Relaxed structures: Sn4Ge2S3Te3

Hydrostatic pressure was applied to Sn4Ge2S3Te3. The atoms and the lattice relaxed at each pressure.

Sn4Ge2S3Te3 (P2/m), unstable to distortion according to a learned potential, relaxed in PBEsol (VASP):
{"group": "P2/m", "cell": {"a": 7.272, "b": 4.14, "c": 10.439, "beta": 90.61}, "sites": [["Ge", "1c", 0, 0, 0.5], ["Ge", "1h", 0.5, 0.5, 0.5], ["S", "1a", 0, 0, 0], ["S", "2m", 0.3274, 0, 0.3545], ["Sn", "2m", 0.3798, 0, 0.8041], ["Sn", "2n", 0.1476, 0.5, 0.1583], ["Te", "1e", 0.5, 0.5, 0], ["Te", "2n", 0.1672, 0.5, 0.652]]}

Sn4Ge2S3Te3 (P2/m), unstable to distortion according to a learned potential, relaxed in vdW-DF3-opt2 (Quantum ESPRESSO):
{"group": "P2/m", "cell": {"a": 7.36, "b": 4.193, "c": 10.506, "beta": 90.36}, "sites": [["Ge", "1c", 0, 0, 0.5], ["Ge", "1h", 0.5, 0.5, 0.5], ["S", "1a", 0, 0, 0], ["S", "2m", 0.3305, 0, 0.3513], ["Sn", "2m", 0.3729, 0, 0.8069], ["Sn", "2n", 0.1492, 0.5, 0.1593], ["Te", "1e", 0.5, 0.5, 0], ["Te", "2n", 0.167, 0.5, 0.6516]]}

Sn4Ge2S3Te3 (P2/m), at 1.5 GPa, relaxed in r2SCAN (VASP):
{"group": "P2/m", "cell": {"a": 7.302, "b": 4.15, "c": 10.471, "beta": 90.5}, "sites": [["Ge", "1c", 0, 0, 0.5], ["Ge", "1h", 0.5, 0.5, 0.5], ["S", "1a", 0, 0, 0], ["S", "2m", 0.3295, 0, 0.3537], ["Sn", "2m", 0.382, 0, 0.8032], ["Sn", "2n", 0.1456, 0.5, 0.1564], ["Te", "1e", 0.5, 0.5, 0], ["Te", "2n", 0.1676, 0.5, 0.6526]]}

Sn4Ge2S3Te3 (P2/m), at 1.5 GPa, relaxed in PBEsol (VASP):
{"group": "P2/m", "cell": {"a": 7.218, "b": 4.085, "c": 10.35, "beta": 90.21}, "sites": [["Ge", "1c", 0, 0, 0.5], ["Ge", "1h", 0.5, 0.5, 0.5], ["S", "1a", 0, 0, 0], ["S", "2m", 0.3277, 0, 0.353], ["Sn", "2m", 0.3736, 0, 0.8066], ["Sn", "2n", 0.1502, 0.5, 0.1606], ["Te", "1e", 0.5, 0.5, 0], ["Te", "2n", 0.1667, 0.5, 0.6514]]}

Sn4Ge2S3Te3 (P2/m), at 1.5 GPa, relaxed in vdW-DF3-opt2 (Quantum ESPRESSO):
{"group": "P2/m", "cell": {"a": 7.279, "b": 4.156, "c": 10.395, "beta": 90.25}, "sites": [["Ge", "1c", 0, 0, 0.5], ["Ge", "1h", 0.5, 0.5, 0.5], ["S", "1a", 0, 0, 0], ["S", "2m", 0.3308, 0, 0.3499], ["Sn", "2m", 0.3644, 0, 0.8106], ["Sn", "2n", 0.1527, 0.5, 0.1626], ["Te", "1e", 0.5, 0.5, 0], ["Te", "2n", 0.1667, 0.5, 0.6509]]}

Sn4Ge2S3Te3 (P2/m), at 3 GPa, relaxed in r2SCAN (VASP):
{"group": "P2/m", "cell": {"a": 7.23, "b": 4.117, "c": 10.378, "beta": 90.48}, "sites": [["Ge", "1c", 0, 0, 0.5], ["Ge", "1h", 0.5, 0.5, 0.5], ["S", "1a", 0, 0, 0], ["S", "2m", 0.3288, 0, 0.3527], ["Sn", "2m", 0.3773, 0, 0.8052], ["Sn", "2n", 0.1478, 0.5, 0.1587], ["Te", "1e", 0.5, 0.5, 0], ["Te", "2n", 0.1673, 0.5, 0.6521]]}

Sn4Ge2S3Te3 (P2/m), at 3 GPa, relaxed in PBEsol (VASP):
{"group": "P2/m", "cell": {"a": 7.158, "b": 4.053, "c": 10.261, "beta": 90.04}, "sites": [["Ge", "1c", 0, 0, 0.5], ["Ge", "1h", 0.5, 0.5, 0.5], ["S", "1a", 0, 0, 0], ["S", "2m", 0.3283, 0, 0.3519], ["Sn", "2m", 0.3668, 0, 0.8095], ["Sn", "2n", 0.1528, 0.5, 0.1631], ["Te", "1e", 0.5, 0.5, 0], ["Te", "2n", 0.1664, 0.5, 0.6508]]}

Sn4Ge2S3Te3 (P2/m), at 3 GPa, relaxed in vdW-DF3-opt2 (Quantum ESPRESSO):
{"group": "P2/m", "cell": {"a": 7.211, "b": 4.124, "c": 10.295, "beta": 90.09}, "sites": [["Ge", "1c", 0, 0, 0.5], ["Ge", "1h", 0.5, 0.5, 0.5], ["S", "1a", 0, 0, 0], ["S", "2m", 0.3318, 0, 0.3486], ["Sn", "2m", 0.3547, 0, 0.8148], ["Sn", "2n", 0.1565, 0.5, 0.1661], ["Te", "1e", 0.5, 0.5, 0], ["Te", "2n", 0.1666, 0.5, 0.6502]]}

Sn4Ge2S3Te3 (P2/m), at 4.5 GPa, relaxed in r2SCAN (VASP):
{"group": "P2/m", "cell": {"a": 7.189, "b": 4.064, "c": 10.305, "beta": 90.06}, "sites": [["Ge", "1c", 0, 0, 0.5], ["Ge", "1h", 0.5, 0.5, 0.5], ["S", "1a", 0, 0, 0], ["S", "2m", 0.3293, 0, 0.3515], ["Sn", "2m", 0.3721, 0, 0.8073], ["Sn", "2n", 0.15, 0.5, 0.1606], ["Te", "1e", 0.5, 0.5, 0], ["Te", "2n", 0.1669, 0.5, 0.6516]]}

Sn4Ge2S3Te3 (P2/m), at 4.5 GPa, relaxed in PBEsol (VASP):
{"group": "P2/m", "cell": {"a": 7.104, "b": 4.023, "c": 10.181, "beta": 90.14}, "sites": [["Ge", "1c", 0, 0, 0.5], ["Ge", "1h", 0.5, 0.5, 0.5], ["S", "1a", 0, 0, 0], ["S", "2m", 0.3291, 0, 0.649], ["Sn", "2m", 0.36, 0, 0.1877], ["Sn", "2n", 0.1553, 0.5, 0.8346], ["Te", "1e", 0.5, 0.5, 0], ["Te", "2n", 0.1662, 0.5, 0.3497]]}

Sn4Ge2S3Te3 (P2/m), at 4.5 GPa, relaxed in vdW-DF3-opt2 (Quantum ESPRESSO):
{"group": "P2/m", "cell": {"a": 7.177, "b": 4.072, "c": 10.224, "beta": 90.33}, "sites": [["Ge", "1c", 0, 0, 0.5], ["Ge", "1h", 0.5, 0.5, 0.5], ["S", "1a", 0, 0, 0], ["S", "2m", 0.3327, 0, 0.6519], ["Sn", "2m", 0.3485, 0, 0.1825], ["Sn", "2n", 0.159, 0.5, 0.8315], ["Te", "1e", 0.5, 0.5, 0], ["Te", "2n", 0.1666, 0.5, 0.3502]]}

Sn4Ge2S3Te3 (P2/m), at 6 GPa, relaxed in r2SCAN (VASP):
{"group": "P2/m", "cell": {"a": 7.135, "b": 4.038, "c": 10.23, "beta": 90.03}, "sites": [["Ge", "1c", 0, 0, 0.5], ["Ge", "1h", 0.5, 0.5, 0.5], ["S", "1a", 0, 0, 0], ["S", "2m", 0.3295, 0, 0.6493], ["Sn", "2m", 0.3667, 0, 0.1904], ["Sn", "2n", 0.1522, 0.5, 0.8374], ["Te", "1e", 0.5, 0.5, 0], ["Te", "2n", 0.1666, 0.5, 0.3489]]}

Sn4Ge2S3Te3 (P2/m), at 6 GPa, relaxed in PBEsol (VASP):
{"group": "P2/m", "cell": {"a": 7.062, "b": 3.997, "c": 10.097, "beta": 90.36}, "sites": [["Ge", "1c", 0, 0, 0.5], ["Ge", "1h", 0.5, 0.5, 0.5], ["S", "1a", 0, 0, 0], ["S", "2m", 0.3311, 0, 0.6502], ["Sn", "2m", 0.3492, 0, 0.183], ["Sn", "2n", 0.1595, 0.5, 0.8309], ["Te", "1e", 0.5, 0.5, 0], ["Te", "2n", 0.1662, 0.5, 0.3504]]}

Sn4Ge2S3Te3 (P2/m), at 6 GPa, relaxed in vdW-DF3-opt2 (Quantum ESPRESSO):
{"group": "P2/m", "cell": {"a": 7.131, "b": 4.041, "c": 10.148, "beta": 90.49}, "sites": [["Ge", "1c", 0, 0, 0.5], ["Ge", "1h", 0.5, 0.5, 0.5], ["S", "1a", 0, 0, 0], ["S", "2m", 0.3342, 0, 0.6524], ["Sn", "2m", 0.336, 0, 0.1766], ["Sn", "2n", 0.1642, 0.5, 0.8267], ["Te", "1e", 0.5, 0.5, 0], ["Te", "2n", 0.1671, 0.5, 0.3507]]}
